Relaxed structures: Sr3Ru2SnO9

In Sr3Ru2SnO9, every Ru atom was replaced by Ti, Nb or Ta. Each began in the structure of Sr3Ru2SnO9, and the atoms and the lattice relaxed within its symmetry.

Sr3Nb2SnO9 (P4/mmm), unstable to distortion according to a learned potential, relaxed in PBE (VASP):
{"group": "P4/mmm", "cell": {"a": 4.073, "c": 12.317}, "sites": [["Nb", "2g", 0, 0, 0.3369], ["O", "1b", 0, 0, 0.5], ["O", "2f", 0, 0.5, 0], ["O", "2g", 0, 0, 0.1692], ["O", "4i", 0, 0.5, 0.3365], ["Sn", "1a", 0, 0, 0], ["Sr", "1d", 0.5, 0.5, 0.5], ["Sr", "2h", 0.5, 0.5, 0.1663]]}
